Mg6AgGa (I4/mmm)

Mg6AgGa was built from Mg6AuGa (I4/mmm) by replacing Au by Ag.

How was it computed?
Our DFT code relaxed the cell in r2SCAN, with our DFT code's soft PAW datasets, plane waves to 500 eV, Gaussian smearing of 0.1 eV. A copy was also relaxed with PBEsol (our DFT code).

Computing times, on virtual CPUs of a shared AMD EPYC server
Method | k-points | One run
r2SCAN (our DFT code) | 8×8×8 | 56 s on 1 CPU
r2SCAN (GPAW) | 8×8×8 | not given
PBEsol (our DFT code) | 8×8×8 | 38 s on 1 CPU
LAK (VASP) | 8×8×8 | not given
OFR2 (VASP) | 8×8×8 | not given
HSE06 (our DFT code) | 7×7×7 | 95 s on 8 CPUs
HSEsol (our DFT code) | 7×7×7 | 1.7 min on 8 CPUs
One run is the wall time to compute the 8-atom cell from scratch, at fixed geometry with those k-points, plus any analysis of its bands, orbitals and charges, which differs between methods.

The cell's proportions changed by 35% as it relaxed. The resistivity is only the part that phonons cause in a perfect, ordered crystal, by the Boltzmann equation with harmonic phonons and no thermal expansion. In tests, half of 74 compounds measured 1.1 to 2 times r2SCAN's value, or 1.2 to 2.1 times PBEsol's, in part from their defects. A quarter measured more, carbides often several times as much, and a few about a third less than was computed. The mean over directions is the inverse of the mean conductivity, and is near a polycrystal's value.

Where are the atoms?
The crystal is tetragonal (I4/mmm). Its primitive cell in extended XYZ format, in Å:
8
Lattice="0 -4.5272 0 -4.5272 0 0 2.2636 -2.2636 -8.0009" pbc="T T T"
Mg -2.264 -2.264 -4.007
Mg 0 -4.527 -3.993
Mg -2.264 -4.527 -6.24
Mg 0 -2.264 -1.761
Mg 0 -2.264 -6.24
Mg -2.264 -4.527 -1.761
Ga -2.264 -2.264 0
Ag 0 0 0

What is known of its stability?
At 0 K, PBEsol finds no imaginary vibration in a supercell of 216 atoms.

What does the calculation predict?
Method | Formation energy (eV/atom) | Volume per atom (Å³) | Resistivity from phonons at 300 K (mean over directions), in μΩ cm | Bulk modulus (GPa)
r2SCAN | −0.070 | 20.50 | n/a | n/a
PBEsol | −0.084 | 20.36 | 8.26 | 45

It has no band gap in r2SCAN. It has none in HSE06 or HSEsol either. r2SCAN+D4 in our DFT code has no result, as its dispersion term jumps near this geometry.